Relaxed structures: Mn2SnS4

Biaxial strain was applied to Mn2SnS4 in the (001) plane. Positive strain is tensile. Indices refer to the conventional cell of the ordered crystal (Cmmm). The atoms and the rest of the lattice relaxed, so that the only stress is the imposed one.

Mn2SnS4 (Cmmm), spin-polarized, relaxed in PBEsol (VASP):
{"group": "Cmmm", "cell": {"a": 7.138, "b": 10.209, "c": 3.607}, "sites": [["Mn", "4f", 0.25, 0.25, 0.5], ["S", "4h", 0.2468, 0.5, 0.5], ["S", "4i", 0, 0.2492, 0], ["Sn", "2a", 0, 0, 0]]}

Mn2SnS4 (Cmmm), -2.4% biaxial strain in the (001) plane, spin-polarized, relaxed in PBEsol (VASP):
{"group": "Cmmm", "cell": {"a": 6.967, "b": 9.964, "c": 3.657}, "sites": [["Mn", "4f", 0.25, 0.25, 0.5], ["S", "4h", 0.2427, 0.5, 0.5], ["S", "4i", 0, 0.2533, 0], ["Sn", "2a", 0, 0, 0]]}

Mn2SnS4 (Cmmm), -1.2% biaxial strain in the (001) plane, spin-polarized, relaxed in PBEsol (VASP):
{"group": "Cmmm", "cell": {"a": 7.053, "b": 10.086, "c": 3.631}, "sites": [["Mn", "4f", 0.25, 0.25, 0.5], ["S", "4h", 0.2447, 0.5, 0.5], ["S", "4i", 0, 0.2512, 0], ["Sn", "2a", 0, 0, 0]]}

Mn2SnS4 (Cmmm), +1.2% biaxial strain in the (001) plane, spin-polarized, relaxed in PBEsol (VASP):
{"group": "Cmmm", "cell": {"a": 7.224, "b": 10.331, "c": 3.586}, "sites": [["Mn", "4f", 0.25, 0.25, 0.5], ["S", "4h", 0.249, 0.5, 0.5], ["S", "4i", 0, 0.2473, 0], ["Sn", "2a", 0, 0, 0]]}

Mn2SnS4 (Cmmm), +2.4% biaxial strain in the (001) plane, spin-polarized, relaxed in PBEsol (VASP):
{"group": "Cmmm", "cell": {"a": 7.31, "b": 10.454, "c": 3.566}, "sites": [["Mn", "4f", 0.25, 0.25, 0.5], ["S", "4h", 0.2488, 0, 0.5], ["S", "4i", 0, 0.2454, 0], ["Sn", "2a", 0, 0, 0]]}

Mn2SnS4 (Cmmm), +2.4% biaxial strain in the (001) plane, other dimensions held, spin-polarized, relaxed in PBEsol (VASP):
{"group": "Cmmm", "cell": {"a": 7.31, "b": 10.454, "c": 3.607}, "sites": [["Mn", "4f", 0.25, 0.25, 0.5], ["S", "4h", 0.2476, 0, 0.5], ["S", "4i", 0, 0.2451, 0], ["Sn", "2a", 0, 0, 0]]}
